Relaxed structures: Y3SeS2

In Y3SeS2, one Y atom in 12 (next to 6 S) was replaced by Sc, La or Hf. All runs used one cell of 24 atoms, in which the atoms and the lattice relaxed.

Y3SeS2 (P-3m1), relaxed in PBEsol (VASP):
{"group": "P-3m1", "cell": {"a": 3.91, "c": 9.614}, "sites": [["S", "2d", "1/3", "2/3", 0.8389], ["Se", "1b", 0, 0, 0.5], ["Y", "1a", 0, 0, 0], ["Y", "2d", "1/3", "2/3", 0.3178]]}

Y3SeS2 (P-3m1), relaxed in LDA (our DFT code):
{"group": "P-3m1", "cell": {"a": 3.879, "c": 9.545}, "sites": [["S", "2d", "1/3", "2/3", 0.8388], ["Se", "1b", 0, 0, 0.5], ["Y", "1a", 0, 0, 0], ["Y", "2d", "1/3", "2/3", 0.3182]]}

Y3SeS2 (P-3m1), relaxed in r2SCAN+SOC (our DFT code):
{"group": "P-3m1", "cell": {"a": 3.96, "c": 9.724}, "sites": [["S", "2d", "1/3", "2/3", 0.1613], ["Se", "1b", 0, 0, 0.5], ["Y", "1a", 0, 0, 0], ["Y", "2d", "1/3", "2/3", 0.6825]]}

Y3SeS2 (P-3m1), relaxed in HSE06 (our DFT code):
{"group": "P-3m1", "cell": {"a": 3.947, "c": 9.675}, "sites": [["S", "2d", "1/3", "2/3", 0.1612], ["Se", "1b", 0, 0, 0.5], ["Y", "1a", 0, 0, 0], ["Y", "2d", "1/3", "2/3", 0.6831]]}

Sc substituting for Y (next to 6 S) in Y3SeS2 (P-3m1), 1 in 12, relaxed in r2SCAN (our DFT code):
{"group": "P-3m1", "cell": {"a": 7.89, "c": 9.682}, "sites": [["S", "2d", "1/3", "2/3", 0.1608], ["S", "6i", 0.1624, 0.3249, 0.843], ["Sc", "1a", 0, 0, 0], ["Se", "1b", 0, 0, 0.5], ["Se", "3f", 0, 0.5, 0.5], ["Y", "2d", "1/3", "2/3", 0.6868], ["Y", "3e", 0, 0.5, 0], ["Y", "6i", 0.167, 0.3339, 0.317]]}

Sc substituting for Y (next to 6 S) in Y3SeS2 (P-3m1), 1 in 12, relaxed in PBEsol (VASP):
{"group": "P-3m1", "cell": {"a": 7.79, "c": 9.573}, "sites": [["S", "2d", "1/3", "2/3", 0.1609], ["S", "6i", 0.1624, 0.3248, 0.8434], ["Sc", "1a", 0, 0, 0], ["Se", "1b", 0, 0, 0.5], ["Se", "3f", 0, 0.5, 0.5], ["Y", "2d", "1/3", "2/3", 0.6869], ["Y", "3e", 0, 0.5, 0], ["Y", "6i", 0.1667, 0.3334, 0.3172]]}

Sc substituting for Y (next to 6 S) in Y3SeS2 (P-3m1), 1 in 12, relaxed in LDA (our DFT code):
{"group": "P-3m1", "cell": {"a": 7.724, "c": 9.5}, "sites": [["S", "2d", "1/3", "2/3", 0.161], ["S", "6i", 0.1622, 0.3244, 0.8436], ["Sc", "1a", 0, 0, 0], ["Se", "1b", 0, 0, 0.5], ["Se", "3f", 0, 0.5, 0.5], ["Y", "2d", "1/3", "2/3", 0.6867], ["Y", "3e", 0, 0.5, 0], ["Y", "6i", 0.1666, 0.3333, 0.3176]]}

Sc substituting for Y (next to 6 S) in Y3SeS2 (P-3m1), 1 in 12, relaxed in r2SCAN+SOC (our DFT code):
{"group": "P-3m1", "cell": {"a": 7.889, "c": 9.681}, "sites": [["S", "2d", "1/3", "2/3", 0.1608], ["S", "6i", 0.1624, 0.3248, 0.843], ["Sc", "1a", 0, 0, 0], ["Se", "1b", 0, 0, 0.5], ["Se", "3f", 0, 0.5, 0.5], ["Y", "2d", "1/3", "2/3", 0.687], ["Y", "3e", 0, 0.5, 0], ["Y", "6i", 0.167, 0.334, 0.3169]]}

Sc substituting for Y (next to 6 S) in Y3SeS2 (P-3m1), 1 in 12, relaxed in HSE06 (our DFT code):
{"group": "P-3m1", "cell": {"a": 7.86, "c": 9.636}, "sites": [["S", "2d", "1/3", "2/3", 0.1607], ["S", "6i", 0.1622, 0.3243, 0.8434], ["Sc", "1a", 0, 0, 0], ["Se", "1b", 0, 0, 0.5], ["Se", "3f", 0, 0.5, 0.5], ["Y", "2d", "1/3", "2/3", 0.6876], ["Y", "3e", 0, 0.5, 0], ["Y", "6i", 0.167, 0.334, 0.3165]]}

La substituting for Y (next to 6 S) in Y3SeS2 (P-3m1), 1 in 12, relaxed in r2SCAN (our DFT code):
{"group": "P-3m1", "cell": {"a": 7.97, "c": 9.774}, "sites": [["La", "1a", 0, 0, 0], ["S", "2d", "1/3", "2/3", 0.1625], ["S", "6i", 0.1723, 0.3447, 0.8331], ["Se", "1b", 0, 0, 0.5], ["Se", "3f", 0, 0.5, 0.5], ["Y", "2d", "1/3", "2/3", 0.6762], ["Y", "3e", 0, 0.5, 0], ["Y", "6i", 0.1654, 0.3307, 0.3173]]}

La substituting for Y (next to 6 S) in Y3SeS2 (P-3m1), 1 in 12, relaxed in PBEsol (VASP):
{"group": "P-3m1", "cell": {"a": 7.868, "c": 9.657}, "sites": [["La", "1a", 0, 0, 0], ["S", "2d", "1/3", "2/3", 0.1616], ["S", "6i", 0.1718, 0.3435, 0.8333], ["Se", "1b", 0, 0, 0.5], ["Se", "3f", 0, 0.5, 0.5], ["Y", "2d", "1/3", "2/3", 0.6763], ["Y", "3e", 0, 0.5, 0], ["Y", "6i", 0.1663, 0.3326, 0.3178]]}

La substituting for Y (next to 6 S) in Y3SeS2 (P-3m1), 1 in 12, relaxed in LDA (our DFT code):
{"group": "P-3m1", "cell": {"a": 7.802, "c": 9.591}, "sites": [["La", "1a", 0, 0, 0], ["S", "2d", "1/3", "2/3", 0.1617], ["S", "6i", 0.1718, 0.3436, 0.8331], ["Se", "1b", 0, 0, 0.5], ["Se", "3f", 0, 0.5, 0.5], ["Y", "2d", "1/3", "2/3", 0.6756], ["Y", "3e", 0, 0.5, 0], ["Y", "6i", 0.1663, 0.3327, 0.3185]]}

La substituting for Y (next to 6 S) in Y3SeS2 (P-3m1), 1 in 12, relaxed in r2SCAN+SOC (our DFT code):
{"group": "P-3m1", "cell": {"a": 7.968, "c": 9.775}, "sites": [["La", "1a", 0, 0, 0], ["S", "2d", "1/3", "2/3", 0.1625], ["S", "6i", 0.1724, 0.3448, 0.8331], ["Se", "1b", 0, 0, 0.5], ["Se", "3f", 0, 0.5, 0.5], ["Y", "2d", "1/3", "2/3", 0.6761], ["Y", "3e", 0, 0.5, 0], ["Y", "6i", 0.1653, 0.3307, 0.3172]]}

La substituting for Y (next to 6 S) in Y3SeS2 (P-3m1), 1 in 12, relaxed in HSE06 (our DFT code):
{"group": "P-3m1", "cell": {"a": 7.937, "c": 9.734}, "sites": [["La", "1a", 0, 0, 0], ["S", "2d", "1/3", "2/3", 0.1624], ["S", "6i", 0.1724, 0.3449, 0.8331], ["Se", "1b", 0, 0, 0.5], ["Se", "3f", 0, 0.5, 0.5], ["Y", "2d", "1/3", "2/3", 0.6765], ["Y", "3e", 0, 0.5, 0], ["Y", "6i", 0.1653, 0.3306, 0.3167]]}

Hf substituting for Y (next to 6 S) in Y3SeS2 (P-3m1), 1 in 12, relaxed in r2SCAN (our DFT code):
{"group": "P-3m1", "cell": {"a": 7.883, "c": 9.643}, "sites": [["Hf", "1a", 0, 0, 0], ["S", "2d", "1/3", "2/3", 0.1617], ["S", "6i", 0.162, 0.324, 0.8449], ["Se", "1b", 0, 0, 0.5], ["Se", "3f", 0, 0.5, 0.5], ["Y", "2d", "1/3", "2/3", 0.6882], ["Y", "3e", 0, 0.5, 0], ["Y", "6i", 0.1655, 0.331, 0.3154]]}

Hf substituting for Y (next to 6 S) in Y3SeS2 (P-3m1), 1 in 12, relaxed in PBEsol (VASP):
{"group": "P-3m1", "cell": {"a": 7.781, "c": 9.542}, "sites": [["Hf", "1a", 0, 0, 0], ["S", "2d", "1/3", "2/3", 0.1615], ["S", "6i", 0.1618, 0.3236, 0.8452], ["Se", "1b", 0, 0, 0.5], ["Se", "3f", 0, 0.5, 0.5], ["Y", "2d", "1/3", "2/3", 0.6882], ["Y", "3e", 0, 0.5, 0], ["Y", "6i", 0.1656, 0.3313, 0.3159]]}

Hf substituting for Y (next to 6 S) in Y3SeS2 (P-3m1), 1 in 12, relaxed in LDA (our DFT code):
{"group": "P-3m1", "cell": {"a": 7.718, "c": 9.473}, "sites": [["Hf", "1a", 0, 0, 0], ["S", "2d", "1/3", "2/3", 0.1615], ["S", "6i", 0.162, 0.324, 0.8449], ["Se", "1b", 0, 0, 0.5], ["Se", "3f", 0, 0.5, 0.5], ["Y", "2d", "1/3", "2/3", 0.6877], ["Y", "3e", 0, 0.5, 0], ["Y", "6i", 0.1657, 0.3314, 0.3164]]}

Hf substituting for Y (next to 6 S) in Y3SeS2 (P-3m1), 1 in 12, relaxed in r2SCAN+SOC (our DFT code):
{"group": "P-3m1", "cell": {"a": 7.884, "c": 9.638}, "sites": [["Hf", "1a", 0, 0, 0], ["S", "2d", "1/3", "2/3", 0.1616], ["S", "6i", 0.1619, 0.3238, 0.845], ["Se", "1b", 0, 0, 0.5], ["Se", "3f", 0, 0.5, 0.5], ["Y", "2d", "1/3", "2/3", 0.6884], ["Y", "3e", 0, 0.5, 0], ["Y", "6i", 0.1656, 0.3312, 0.3154]]}

Hf substituting for Y (next to 6 S) in Y3SeS2 (P-3m1), 1 in 12, relaxed in HSE06 (our DFT code):
{"group": "P-3m1", "cell": {"a": 7.864, "c": 9.578}, "sites": [["Hf", "1a", 0, 0, 0], ["S", "2d", "1/3", "2/3", 0.1623], ["S", "6i", 0.1626, 0.3252, 0.845], ["Se", "1b", 0, 0, 0.5], ["Se", "3f", 0, 0.5, 0.5], ["Y", "2d", "1/3", "2/3", 0.6885], ["Y", "3e", 0, 0.5, 0], ["Y", "6i", 0.1649, 0.3297, 0.3144]]}
